Relaxed structures: LiLaV2O7

A uniaxial stress strained LiLaV2O7 along [110]. Positive strain is tensile. Indices refer to the conventional cell of the ordered crystal (I-4m2). The atoms and the rest of the lattice relaxed, so that the only stress is the imposed one.

LiLaV2O7 (I-4m2), relaxed in PBEsol+U (SIESTA):
{"group": "I-4m2", "cell": {"a": 3.695, "c": 18.888}, "sites": [["La", "2a", 0, 0, 0], ["Li", "2d", 0, 0.5, 0.75], ["O", "2b", 0, 0, 0.5], ["O", "4e", 0, 0, 0.2953], ["O", "4f", 0, 0.5, 0.0969], ["O", "4f", 0, 0.5, 0.5999], ["V", "4e", 0, 0, 0.3829]]}

LiLaV2O7 (I-4m2), +1% uniaxial strain along [110], relaxed in r2SCAN (VASP):
{"group": "F222", "cell": {"a": 5.184, "b": 5.241, "c": 19.006}, "sites": [["La", "4a", 0, 0, 0], ["Li", "4c", 0.25, 0.25, 0.25], ["O", "4b", 0, 0, 0.5], ["O", "8g", 0, 0, 0.2946], ["O", "8h", 0.25, 0.25, 0.1017], ["O", "8h", 0.25, 0.25, 0.5988], ["V", "8g", 0, 0, 0.3811]]}

LiLaV2O7 (I-4m2), +1% uniaxial strain along [110], relaxed in PBEsol (VASP):
{"group": "F222", "cell": {"a": 5.173, "b": 5.233, "c": 18.98}, "sites": [["La", "4a", 0, 0, 0], ["Li", "4c", 0.25, 0.25, 0.25], ["O", "4b", 0, 0, 0.5], ["O", "8g", 0, 0, 0.2963], ["O", "8h", 0.25, 0.25, 0.1], ["O", "8h", 0.25, 0.25, 0.5974], ["V", "8g", 0, 0, 0.383]]}

LiLaV2O7 (I-4m2), +1% uniaxial strain along [110], relaxed in PBEsol+U (SIESTA):
{"group": "F222", "cell": {"a": 5.219, "b": 5.277, "c": 18.691}, "sites": [["La", "4a", 0, 0, 0], ["Li", "4c", 0.25, 0.25, 0.25], ["O", "4b", 0, 0, 0.5], ["O", "8g", 0, 0, 0.2942], ["O", "8h", 0.25, 0.25, 0.1006], ["O", "8h", 0.25, 0.25, 0.5973], ["V", "8g", 0, 0, 0.3827]]}

LiLaV2O7 (I-4m2), +2% uniaxial strain along [110], relaxed in r2SCAN (VASP):
{"group": "F222", "cell": {"a": 5.18, "b": 5.293, "c": 18.85}, "sites": [["La", "4a", 0, 0, 0], ["Li", "4c", 0.25, 0.25, 0.25], ["O", "4b", 0, 0, 0.5], ["O", "8g", 0, 0, 0.2941], ["O", "8h", 0.25, 0.25, 0.1019], ["O", "8h", 0.25, 0.25, 0.5989], ["V", "8g", 0, 0, 0.3813]]}

LiLaV2O7 (I-4m2), +2% uniaxial strain along [110], relaxed in PBEsol (VASP):
{"group": "F222", "cell": {"a": 5.166, "b": 5.284, "c": 18.843}, "sites": [["La", "4a", 0, 0, 0], ["Li", "4c", 0.25, 0.25, 0.25], ["O", "4b", 0, 0, 0.5], ["O", "8g", 0, 0, 0.2959], ["O", "8h", 0.25, 0.25, 0.1002], ["O", "8h", 0.25, 0.25, 0.5975], ["V", "8g", 0, 0, 0.3832]]}

LiLaV2O7 (I-4m2), +2% uniaxial strain along [110], relaxed in PBEsol+U (SIESTA):
{"group": "F222", "cell": {"a": 5.213, "b": 5.329, "c": 18.561}, "sites": [["La", "4a", 0, 0, 0], ["Li", "4c", 0.25, 0.25, 0.25], ["O", "4b", 0, 0, 0.5], ["O", "8g", 0, 0, 0.2939], ["O", "8h", 0.25, 0.25, 0.1007], ["O", "8h", 0.25, 0.25, 0.5973], ["V", "8g", 0, 0, 0.383]]}

LiLaV2O7 (I-4m2), +3% uniaxial strain along [110], relaxed in r2SCAN (VASP):
{"group": "F222", "cell": {"a": 5.176, "b": 5.345, "c": 18.689}, "sites": [["La", "4a", 0, 0, 0], ["Li", "4c", 0.25, 0.25, 0.25], ["O", "4b", 0, 0, 0.5], ["O", "8g", 0, 0, 0.2935], ["O", "8h", 0.25, 0.25, 0.1022], ["O", "8h", 0.25, 0.25, 0.599], ["V", "8g", 0, 0, 0.3814]]}

LiLaV2O7 (I-4m2), +3% uniaxial strain along [110], relaxed in PBEsol (VASP):
{"group": "F222", "cell": {"a": 5.16, "b": 5.336, "c": 18.706}, "sites": [["La", "4a", 0, 0, 0], ["Li", "4c", 0.25, 0.25, 0.25], ["O", "4b", 0, 0, 0.5], ["O", "8g", 0, 0, 0.2954], ["O", "8h", 0.25, 0.25, 0.1005], ["O", "8h", 0.25, 0.25, 0.5975], ["V", "8g", 0, 0, 0.3834]]}

LiLaV2O7 (I-4m2), +3% uniaxial strain along [110], relaxed in PBEsol+U (SIESTA):
{"group": "F222", "cell": {"a": 5.206, "b": 5.382, "c": 18.439}, "sites": [["La", "4a", 0, 0, 0], ["Li", "4c", 0.25, 0.25, 0.25], ["O", "4b", 0, 0, 0.5], ["O", "8g", 0, 0, 0.2934], ["O", "8h", 0.25, 0.25, 0.1009], ["O", "8h", 0.25, 0.25, 0.5974], ["V", "8g", 0, 0, 0.3832]]}

LiLaV2O7 (I-4m2), +3% uniaxial strain along [110], other dimensions held, relaxed in r2SCAN (VASP):
{"group": "F222", "cell": {"a": 5.189, "b": 5.345, "c": 19.17}, "sites": [["La", "4a", 0, 0, 0], ["Li", "4c", 0.25, 0.25, 0.25], ["O", "4b", 0, 0, 0.5], ["O", "8g", 0, 0, 0.2976], ["O", "8h", 0.25, 0.25, 0.1], ["O", "8h", 0.25, 0.25, 0.5973], ["V", "8g", 0, 0, 0.3835]]}

LiLaV2O7 (I-4m2), +3% uniaxial strain along [110], other dimensions held, relaxed in PBEsol (VASP):
{"group": "F222", "cell": {"a": 5.181, "b": 5.336, "c": 19.116}, "sites": [["La", "4a", 0, 0, 0], ["Li", "4c", 0.25, 0.25, 0.25], ["O", "4b", 0, 0, 0.5], ["O", "8g", 0, 0, 0.2991], ["O", "8h", 0.25, 0.25, 0.0985], ["O", "8h", 0.25, 0.25, 0.596], ["V", "8g", 0, 0, 0.3853]]}

LiLaV2O7 (I-4m2), +3% uniaxial strain along [110], other dimensions held, relaxed in PBEsol+U (SIESTA):
{"group": "F222", "cell": {"a": 5.225, "b": 5.382, "c": 18.888}, "sites": [["La", "4a", 0, 0, 0], ["Li", "4c", 0.25, 0.25, 0.25], ["O", "4b", 0, 0, 0.5], ["O", "8g", 0, 0, 0.2976], ["O", "8h", 0.25, 0.25, 0.0986], ["O", "8h", 0.25, 0.25, 0.5956], ["V", "8g", 0, 0, 0.3853]]}
